Relaxed structures from a DFT study of InAs (F-43m) with Al on 6.25% of the In sites (1.1×10²¹ cm⁻³); periodic array of neutral dopants, at the undoped r2SCAN+rVV10 lattice

They can include metastable forms, forms that only their symmetry keeps from distorting, and reference structures, such as a clean host or a free molecule. Many lattices were held, and may come from another functional.

A doped cell at another concentration (1 Al, 32 As and 31 In atoms), relaxed in r2SCAN on the undoped crystal's lattice:
64
Lattice="12.1647 0 0 0 12.1647 0 0 0 12.1647" pbc="T T T"
In 3.012 3.012 -0.001
In 9.153 3.01 0.005
In 6.08 6.079 0.003
In 12.163 6.081 0.003
In 3.012 9.148 0.001
In 9.15 9.15 -0.001
Al 0.001 12.163 0.001
In 6.083 12.163 0.004
As 1.436 1.434 1.437
As 10.728 10.727 1.436
As 7.605 1.516 1.526
As 4.545 4.545 1.517
As 10.646 4.559 1.525
As 1.519 7.601 1.524
As 7.616 7.616 1.515
As 4.56 10.642 1.522
In 0.003 3.009 3.016
In 6.078 3.036 3.043
In 3.038 6.076 3.045
In 9.123 6.083 3.042
In 6.084 9.123 3.043
In 12.161 9.15 3.014
In 3.011 12.162 3.014
In 9.154 12.159 3.019
As 4.545 1.511 4.55
As 10.645 1.518 4.565
As 1.513 4.545 4.553
As 7.6 4.56 4.563
As 4.56 7.602 4.564
As 10.649 7.615 4.55
As 1.517 10.644 4.562
As 7.615 10.649 4.552
In 3.04 3.038 6.084
In 9.122 3.039 6.086
In 6.08 6.081 6.085
In 12.162 6.08 6.085
In 3.037 9.124 6.085
In 9.122 9.121 6.083
In -0.001 12.163 6.086
In 6.079 12.163 6.086
As 1.52 1.516 7.608
As 7.614 1.514 7.618
As 10.649 4.545 7.62
As 4.559 4.561 7.607
As 1.51 7.617 7.618
As 7.602 7.599 7.608
As 4.545 10.649 7.62
As 10.641 10.644 7.606
In 6.083 3.039 9.128
In 3.037 6.087 9.126
In 9.121 6.074 9.13
In 6.078 9.123 9.126
In 9.15 0.003 9.154
In 12.163 3.011 9.154
In 12.161 9.152 9.152
In 3.011 12.16 9.158
As 4.561 1.517 10.648
As 1.518 4.562 10.646
As 10.643 7.601 10.646
As 7.602 10.645 10.645
As 10.729 1.434 10.732
As 7.616 4.542 10.657
As 4.547 7.615 10.653
As 1.433 10.725 10.732

A doped cell (AlIn15As16), relaxed in r2SCAN on the undoped crystal's lattice:
{"group": "I-43m", "cell": {"a": 12.165}, "sites": [["Al", "2a", 0, 0, 0], ["As", "8c", 0.118, 0.118, 0.118], ["As", "24g", 0.1245, 0.3739, 0.3739], ["In", "6b", 0, 0, 0.5], ["In", "24g", 0.0002, 0.2477, 0.7523]]}
